Relaxed structures: Ga4B3As7

Biaxial strain was applied to Ga4B3As7 in the (0001) plane. Positive strain is tensile. Indices refer to the conventional cell of the ordered crystal (R3m). On the cubic axes of the simpler crystal in which B and Ga aren't told apart, (0001) is of the type {111}. The atoms and the rest of the lattice relaxed, so that the only stress is the imposed one.

Ga4B3As7 (R3m), relaxed in HSE06 (VASP):
{"group": "R3m", "cell": {"a": 3.737, "c": 65.098}, "sites": [["As", "3a", 0, 0, 0.1105], ["As", "3a", 0, 0, 0.2458], ["As", "3a", 0, 0, 0.3916], ["As", "3a", 0, 0, 0.5376], ["As", "3a", 0, 0, 0.6833], ["As", "3a", 0, 0, 0.8187], ["As", "3a", 0, 0, 0.9648], ["B", "3a", 0, 0, 0.1422], ["B", "3a", 0, 0, 0.5694], ["B", "3a", 0, 0, 0.7151], ["Ga", "3a", 0, 0, 0.002], ["Ga", "3a", 0, 0, 0.2834], ["Ga", "3a", 0, 0, 0.4291], ["Ga", "3a", 0, 0, 0.8563]]}

Ga4B3As7 (R3m), relaxed in PBEsol (VASP):
{"group": "R3m", "cell": {"a": 3.731, "c": 65.045}, "sites": [["As", "3a", 0, 0, 0.0352], ["As", "3a", 0, 0, 0.1813], ["As", "3a", 0, 0, 0.3166], ["As", "3a", 0, 0, 0.4624], ["As", "3a", 0, 0, 0.6084], ["As", "3a", 0, 0, 0.7542], ["As", "3a", 0, 0, 0.8895], ["B", "3a", 0, 0, 0.2848], ["B", "3a", 0, 0, 0.4306], ["B", "3a", 0, 0, 0.8577], ["Ga", "3a", 0, 0, 0.1438], ["Ga", "3a", 0, 0, 0.5709], ["Ga", "3a", 0, 0, 0.7166], ["Ga", "3a", 0, 0, 0.998]]}

Ga4B3As7 (R3m), -2% biaxial strain in the (0001) plane, relaxed in HSE06 (VASP):
{"group": "R3m", "cell": {"a": 3.663, "c": 65.573}, "sites": [["As", "3a", 0, 0, 0.1107], ["As", "3a", 0, 0, 0.2458], ["As", "3a", 0, 0, 0.3917], ["As", "3a", 0, 0, 0.5378], ["As", "3a", 0, 0, 0.6837], ["As", "3a", 0, 0, 0.8187], ["As", "3a", 0, 0, 0.965], ["B", "3a", 0, 0, 0.1423], ["B", "3a", 0, 0, 0.5693], ["B", "3a", 0, 0, 0.7152], ["Ga", "3a", 0, 0, 0.0018], ["Ga", "3a", 0, 0, 0.2831], ["Ga", "3a", 0, 0, 0.4289], ["Ga", "3a", 0, 0, 0.856]]}

Ga4B3As7 (R3m), -2% biaxial strain in the (0001) plane, relaxed in PBEsol (VASP):
{"group": "R3m", "cell": {"a": 3.657, "c": 65.561}, "sites": [["As", "3a", 0, 0, 0.1108], ["As", "3a", 0, 0, 0.2458], ["As", "3a", 0, 0, 0.3917], ["As", "3a", 0, 0, 0.5379], ["As", "3a", 0, 0, 0.6837], ["As", "3a", 0, 0, 0.8187], ["As", "3a", 0, 0, 0.965], ["B", "3a", 0, 0, 0.1423], ["B", "3a", 0, 0, 0.5694], ["B", "3a", 0, 0, 0.7152], ["Ga", "3a", 0, 0, 0.0017], ["Ga", "3a", 0, 0, 0.283], ["Ga", "3a", 0, 0, 0.4288], ["Ga", "3a", 0, 0, 0.8559]]}

Ga4B3As7 (R3m), -2% biaxial strain in the (0001) plane, relaxed in r2SCAN (VASP):
{"group": "R3m", "cell": {"a": 3.671, "c": 65.546}, "sites": [["As", "3a", 0, 0, 0.1106], ["As", "3a", 0, 0, 0.246], ["As", "3a", 0, 0, 0.3917], ["As", "3a", 0, 0, 0.5378], ["As", "3a", 0, 0, 0.6835], ["As", "3a", 0, 0, 0.8189], ["As", "3a", 0, 0, 0.965], ["B", "3a", 0, 0, 0.1422], ["B", "3a", 0, 0, 0.5694], ["B", "3a", 0, 0, 0.7151], ["Ga", "3a", 0, 0, 0.0018], ["Ga", "3a", 0, 0, 0.2832], ["Ga", "3a", 0, 0, 0.4289], ["Ga", "3a", 0, 0, 0.856]]}

Ga4B3As7 (R3m), -1% biaxial strain in the (0001) plane, relaxed in HSE06 (VASP):
{"group": "R3m", "cell": {"a": 3.7, "c": 65.332}, "sites": [["As", "3a", 0, 0, 0.1106], ["As", "3a", 0, 0, 0.2458], ["As", "3a", 0, 0, 0.3916], ["As", "3a", 0, 0, 0.5377], ["As", "3a", 0, 0, 0.6835], ["As", "3a", 0, 0, 0.8187], ["As", "3a", 0, 0, 0.9649], ["B", "3a", 0, 0, 0.1422], ["B", "3a", 0, 0, 0.5693], ["B", "3a", 0, 0, 0.7151], ["Ga", "3a", 0, 0, 0.0019], ["Ga", "3a", 0, 0, 0.2833], ["Ga", "3a", 0, 0, 0.429], ["Ga", "3a", 0, 0, 0.8561]]}

Ga4B3As7 (R3m), -1% biaxial strain in the (0001) plane, relaxed in PBEsol (VASP):
{"group": "R3m", "cell": {"a": 3.694, "c": 65.3}, "sites": [["As", "3a", 0, 0, 0.1107], ["As", "3a", 0, 0, 0.2458], ["As", "3a", 0, 0, 0.3916], ["As", "3a", 0, 0, 0.5377], ["As", "3a", 0, 0, 0.6836], ["As", "3a", 0, 0, 0.8187], ["As", "3a", 0, 0, 0.9649], ["B", "3a", 0, 0, 0.1423], ["B", "3a", 0, 0, 0.5694], ["B", "3a", 0, 0, 0.7152], ["Ga", "3a", 0, 0, 0.0019], ["Ga", "3a", 0, 0, 0.2832], ["Ga", "3a", 0, 0, 0.4289], ["Ga", "3a", 0, 0, 0.856]]}

Ga4B3As7 (R3m), -1% biaxial strain in the (0001) plane, relaxed in r2SCAN (VASP):
{"group": "R3m", "cell": {"a": 3.708, "c": 65.305}, "sites": [["As", "3a", 0, 0, 0.1105], ["As", "3a", 0, 0, 0.246], ["As", "3a", 0, 0, 0.3917], ["As", "3a", 0, 0, 0.5377], ["As", "3a", 0, 0, 0.6834], ["As", "3a", 0, 0, 0.8188], ["As", "3a", 0, 0, 0.9649], ["B", "3a", 0, 0, 0.1422], ["B", "3a", 0, 0, 0.5694], ["B", "3a", 0, 0, 0.7151], ["Ga", "3a", 0, 0, 0.0019], ["Ga", "3a", 0, 0, 0.2834], ["Ga", "3a", 0, 0, 0.429], ["Ga", "3a", 0, 0, 0.8562]]}

Ga4B3As7 (R3m), +1% biaxial strain in the (0001) plane, relaxed in HSE06 (VASP):
{"group": "R3m", "cell": {"a": 3.775, "c": 64.866}, "sites": [["As", "3a", 0, 0, 0.1104], ["As", "3a", 0, 0, 0.2459], ["As", "3a", 0, 0, 0.3916], ["As", "3a", 0, 0, 0.5375], ["As", "3a", 0, 0, 0.6832], ["As", "3a", 0, 0, 0.8187], ["As", "3a", 0, 0, 0.9647], ["B", "3a", 0, 0, 0.1422], ["B", "3a", 0, 0, 0.5694], ["B", "3a", 0, 0, 0.7151], ["Ga", "3a", 0, 0, 0.0021], ["Ga", "3a", 0, 0, 0.2836], ["Ga", "3a", 0, 0, 0.4293], ["Ga", "3a", 0, 0, 0.8564]]}

Ga4B3As7 (R3m), +1% biaxial strain in the (0001) plane, relaxed in PBEsol (VASP):
{"group": "R3m", "cell": {"a": 3.769, "c": 64.796}, "sites": [["As", "3a", 0, 0, 0.1104], ["As", "3a", 0, 0, 0.2458], ["As", "3a", 0, 0, 0.3916], ["As", "3a", 0, 0, 0.5375], ["As", "3a", 0, 0, 0.6832], ["As", "3a", 0, 0, 0.8187], ["As", "3a", 0, 0, 0.9647], ["B", "3a", 0, 0, 0.1423], ["B", "3a", 0, 0, 0.5694], ["B", "3a", 0, 0, 0.7151], ["Ga", "3a", 0, 0, 0.0021], ["Ga", "3a", 0, 0, 0.2835], ["Ga", "3a", 0, 0, 0.4292], ["Ga", "3a", 0, 0, 0.8563]]}

Ga4B3As7 (R3m), +1% biaxial strain in the (0001) plane, relaxed in r2SCAN (VASP):
{"group": "R3m", "cell": {"a": 3.783, "c": 64.837}, "sites": [["As", "3a", 0, 0, 0.0353], ["As", "3a", 0, 0, 0.1812], ["As", "3a", 0, 0, 0.3169], ["As", "3a", 0, 0, 0.4625], ["As", "3a", 0, 0, 0.6084], ["As", "3a", 0, 0, 0.754], ["As", "3a", 0, 0, 0.8897], ["B", "3a", 0, 0, 0.285], ["B", "3a", 0, 0, 0.4306], ["B", "3a", 0, 0, 0.8578], ["Ga", "3a", 0, 0, 0.1435], ["Ga", "3a", 0, 0, 0.5707], ["Ga", "3a", 0, 0, 0.7163], ["Ga", "3a", 0, 0, 0.9979]]}

Ga4B3As7 (R3m), +2% biaxial strain in the (0001) plane, relaxed in HSE06 (VASP):
{"group": "R3m", "cell": {"a": 3.812, "c": 64.645}, "sites": [["As", "3a", 0, 0, 0.1102], ["As", "3a", 0, 0, 0.2459], ["As", "3a", 0, 0, 0.3915], ["As", "3a", 0, 0, 0.5374], ["As", "3a", 0, 0, 0.6831], ["As", "3a", 0, 0, 0.8187], ["As", "3a", 0, 0, 0.9646], ["B", "3a", 0, 0, 0.1422], ["B", "3a", 0, 0, 0.5694], ["B", "3a", 0, 0, 0.715], ["Ga", "3a", 0, 0, 0.0022], ["Ga", "3a", 0, 0, 0.2838], ["Ga", "3a", 0, 0, 0.4294], ["Ga", "3a", 0, 0, 0.8566]]}

Ga4B3As7 (R3m), +2% biaxial strain in the (0001) plane, relaxed in PBEsol (VASP):
{"group": "R3m", "cell": {"a": 3.806, "c": 64.55}, "sites": [["As", "3a", 0, 0, 0.1103], ["As", "3a", 0, 0, 0.2458], ["As", "3a", 0, 0, 0.3915], ["As", "3a", 0, 0, 0.5374], ["As", "3a", 0, 0, 0.6831], ["As", "3a", 0, 0, 0.8187], ["As", "3a", 0, 0, 0.9646], ["B", "3a", 0, 0, 0.1423], ["B", "3a", 0, 0, 0.5694], ["B", "3a", 0, 0, 0.7151], ["Ga", "3a", 0, 0, 0.0022], ["Ga", "3a", 0, 0, 0.2837], ["Ga", "3a", 0, 0, 0.4293], ["Ga", "3a", 0, 0, 0.8565]]}

Ga4B3As7 (R3m), +2% biaxial strain in the (0001) plane, relaxed in r2SCAN (VASP):
{"group": "R3m", "cell": {"a": 3.821, "c": 64.607}, "sites": [["As", "3a", 0, 0, 0.1101], ["As", "3a", 0, 0, 0.246], ["As", "3a", 0, 0, 0.3916], ["As", "3a", 0, 0, 0.5374], ["As", "3a", 0, 0, 0.6829], ["As", "3a", 0, 0, 0.8188], ["As", "3a", 0, 0, 0.9646], ["B", "3a", 0, 0, 0.1422], ["B", "3a", 0, 0, 0.5694], ["B", "3a", 0, 0, 0.7149], ["Ga", "3a", 0, 0, 0.0022], ["Ga", "3a", 0, 0, 0.2839], ["Ga", "3a", 0, 0, 0.4294], ["Ga", "3a", 0, 0, 0.8566]]}

Ga4B3As7 (R3m), +2% biaxial strain in the (0001) plane, other dimensions held, relaxed in HSE06 (VASP):
{"group": "R3m", "cell": {"a": 3.812, "c": 65.09}, "sites": [["As", "3a", 0, 0, 0.1103], ["As", "3a", 0, 0, 0.2459], ["As", "3a", 0, 0, 0.3916], ["As", "3a", 0, 0, 0.5374], ["As", "3a", 0, 0, 0.6831], ["As", "3a", 0, 0, 0.8187], ["As", "3a", 0, 0, 0.9647], ["B", "3a", 0, 0, 0.1421], ["B", "3a", 0, 0, 0.5693], ["B", "3a", 0, 0, 0.715], ["Ga", "3a", 0, 0, 0.0022], ["Ga", "3a", 0, 0, 0.2837], ["Ga", "3a", 0, 0, 0.4294], ["Ga", "3a", 0, 0, 0.8565]]}

Ga4B3As7 (R3m), +2% biaxial strain in the (0001) plane, other dimensions held, relaxed in PBEsol (VASP):
{"group": "R3m", "cell": {"a": 3.806, "c": 65.046}, "sites": [["As", "3a", 0, 0, 0.1103], ["As", "3a", 0, 0, 0.2459], ["As", "3a", 0, 0, 0.3916], ["As", "3a", 0, 0, 0.5375], ["As", "3a", 0, 0, 0.6832], ["As", "3a", 0, 0, 0.8187], ["As", "3a", 0, 0, 0.9647], ["B", "3a", 0, 0, 0.1422], ["B", "3a", 0, 0, 0.5694], ["B", "3a", 0, 0, 0.7151], ["Ga", "3a", 0, 0, 0.0022], ["Ga", "3a", 0, 0, 0.2837], ["Ga", "3a", 0, 0, 0.4293], ["Ga", "3a", 0, 0, 0.8565]]}

Ga4B3As7 (R3m), +2% biaxial strain in the (0001) plane, other dimensions held, relaxed in r2SCAN (VASP):
{"group": "R3m", "cell": {"a": 3.821, "c": 65.075}, "sites": [["As", "3a", 0, 0, 0.1102], ["As", "3a", 0, 0, 0.246], ["As", "3a", 0, 0, 0.3916], ["As", "3a", 0, 0, 0.5374], ["As", "3a", 0, 0, 0.683], ["As", "3a", 0, 0, 0.8188], ["As", "3a", 0, 0, 0.9647], ["B", "3a", 0, 0, 0.1421], ["B", "3a", 0, 0, 0.5693], ["B", "3a", 0, 0, 0.7149], ["Ga", "3a", 0, 0, 0.0022], ["Ga", "3a", 0, 0, 0.2838], ["Ga", "3a", 0, 0, 0.4293], ["Ga", "3a", 0, 0, 0.8566]]}
